Computed properties of MgMnPCl (R3m)

The starting structure is that of MnO (Fm-3m), with half of the Mn replaced by Mg and O replaced by equal parts of P and Cl in one ordered arrangement.

PBE+D3(BJ): plane-wave DFT (VASP), gave the structure
r2SCAN: meta-GGA DFT (VASP), at the PBE+D3(BJ) geometry

Computing times, on virtual CPUs of a shared server
Method | k-points | One run
PBE+D3(BJ) (VASP) | 12×12×12 | 3.3 min on 2 CPUs
r2SCAN (VASP) | 12×12×12 | 13 min on 6 CPUs
One run is the wall time to compute the 4-atom cell from scratch, at fixed geometry with those k-points, plus any analysis of its bands, orbitals and charges, which differs between methods.

A machine-learned potential finds that this structure, once disturbed, distorts and gains at least 53 meV per atom. The density of states is a broadened average over interpolated bands, and can be 20% or more from the value at the Fermi level itself. The formation energy's elemental references include antiferromagnetic fcc Mn and orthorhombic P. The Fermi velocity is from interpolated bands, which at times puts it 10 to 20% too low. Bulk MgMnPCl was computed with parallel spins. At its relaxed geometry under PBEsol, one antiparallel start ends about 300 meV per magnetic atom lower, so the moment, gap and stability given are not the ground state's.

The crystal is trigonal (R3m). Its primitive cell in POSCAR format:
MgMnPCl
1.0
1.8626 3.2262 0
-1.8626 3.2262 0
0 -2.1508 6.257
Mg P Cl Mn
1 1 1 1
Direct
0.9899 0.9899 0.9697
0.2437 0.2437 0.7312
0.7391 0.7391 0.2173
0.5273 0.5273 0.5818

Formation energy (eV/atom): PBE+D3(BJ) gives −0.723
Spin moment per atom (μB): PBE+D3(BJ) gives 1.08, r2SCAN gives 1.22
Volume per atom (Å³): PBE+D3(BJ) gives 18.80
Density of states at E_F (states/eV per atom): PBE+D3(BJ) gives 0.60, r2SCAN gives 0.29
Mean Fermi velocity (10⁵ m/s): PBE+D3(BJ) gives 2.0, r2SCAN gives 2.0

It has no band gap in PBE+D3(BJ), and the states at the Fermi level are mainly Mn d.